Relaxed structures: In2AsP

One point defect at a time was put into In2AsP: As-on-In antisite; Cu interstitial. The perfect cell has 32 atoms. Its lattice was held, and the atoms relaxed.

A neutral As-on-In antisite in In2AsP (P-4m2), 32-atom cell, relaxed in PBEsol (VASP):
{"group": "Fmm2", "cell": {"a": 16.923, "b": 16.923, "c": 11.961}, "sites": [["As", "4a", 0, 0, 0.0071], ["As", "8d", 0.1219, 0, 0.877], ["As", "8d", 0.1258, 0, 0.3741], ["As", "16e", 0.1252, 0.2497, 0.375], ["In", "4a", 0, 0, 0.5027], ["In", "8b", 0.25, 0.25, 0.0047], ["In", "8c", 0, 0.2486, 0.5035], ["In", "8d", 0.2492, 0, 0.0048], ["In", "16e", 0.1241, 0.1253, 0.7462], ["In", "16e", 0.1249, 0.1251, 0.2448], ["P", "8c", 0, 0.1241, 0.6244], ["P", "8c", 0, 0.1267, 0.1236], ["P", "16e", 0.2495, 0.1249, 0.6255]]}

A neutral Cu interstitial in In2AsP (P-4m2), 32-atom cell, relaxed in PBEsol (VASP):
33
Lattice="5.9831 5.9806 -5.9831 -5.9831 5.9806 5.9831 5.9831 -5.9806 5.9831" pbc="T T T"
P 4.516 7.413 -4.502
As 4.514 4.419 -1.504
P 1.515 7.413 -1.501
Cu 5.996 2.777 -0.021
In 2.949 2.894 -0.024
In 9.042 2.894 -0.017
In 3.002 8.865 -0.017
P 4.54 1.474 1.435
As 1.502 4.45 1.494
As 7.479 4.42 1.462
P 4.494 7.434 1.481
As 1.528 10.43 1.468
In 0.01 8.875 2.915
In 3.01 0.02 2.965
In 8.99 0.014 2.972
In 0.017 2.884 2.968
In 6 2.894 3.025
In 2.999 6.001 2.976
As 4.506 -1.532 4.446
As -1.508 4.414 4.441
P 1.515 1.453 4.46
As 4.48 4.449 4.472
P 1.469 7.455 4.506
In 0.013 0.034 5.962
In 5.996 -0.012 5.961
In 3.006 2.884 5.958
In 0.013 5.881 5.962
P 4.494 1.433 7.441
As 1.534 4.414 7.483
In 3.004 0.015 8.953
In 0.009 2.884 8.955
P 1.492 1.433 10.443
In 0.012 -0.012 11.945
